Relaxed structures: TiNbO4

The outermost plane of O on both faces of a (010) film of TiNbO4 was replaced by S or Se. The film has 18 atoms in its cell. They relaxed, at the in-plane lattice that an earlier step gave it.

A (010) film of TiNbO4, about 10 Å thick ({110} on the underlying tetragonal axes), relaxed in LDA:
18
Lattice="2.9337 0 0 0 6.5679 0 0 0 22.4662" pbc="T T F"
O 0 3.284 6.61
O 1.467 1.256 7.741
O 1.467 5.312 7.741
Nb 1.467 3.284 7.794
Ti 0 0 7.99
O 0 3.284 9.218
O 0 0 9.798
Nb 1.467 0 11.233
O 1.467 1.991 11.233
Ti 0 3.284 11.233
O 1.467 4.577 11.233
O 0 0 12.668
O 0 3.284 13.248
Ti 0 0 14.477
O 1.467 1.256 14.725
Nb 1.467 3.284 14.672
O 1.467 5.312 14.725
O 0 3.284 15.856

A (010) film of TiNbO4, about 10 Å thick ({110} on the underlying tetragonal axes), with S for the outermost O, relaxed in LDA:
18
Lattice="2.9337 0 0 0 6.5679 0 0 0 22.2461" pbc="T T F"
S 0 3.284 5.836
O 1.467 1.242 7.69
Nb 1.467 3.284 7.68
O 1.467 5.326 7.69
Ti 0 0 7.897
O 0 3.284 9.122
O 0 0 9.704
Nb 1.467 0 11.123
O 1.467 1.988 11.123
Ti 0 3.284 11.123
O 1.467 4.58 11.123
O 0 0 12.543
O 0 3.284 13.124
Ti 0 0 14.349
O 1.467 1.242 14.557
Nb 1.467 3.284 14.566
O 1.467 5.326 14.557
S 0 3.284 16.41

A (010) film of TiNbO4, about 10 Å thick ({110} on the underlying tetragonal axes), with Se for the outermost O, relaxed in LDA:
18
Lattice="2.9337 0 0 0 6.5679 0 0 0 22.2461" pbc="T T F"
Se 0 3.284 5.588
O 1.467 1.256 7.665
Nb 1.467 3.284 7.692
O 1.467 5.312 7.665
Ti 0 0 7.888
O 0 3.284 9.095
O 0 0 9.697
Nb 1.467 0 11.123
O 1.467 1.995 11.123
Ti 0 3.284 11.123
O 1.467 4.573 11.123
O 0 0 12.549
O 0 3.284 13.151
Ti 0 0 14.358
O 1.467 1.256 14.581
Nb 1.467 3.284 14.554
O 1.467 5.312 14.581
Se 0 3.284 16.658
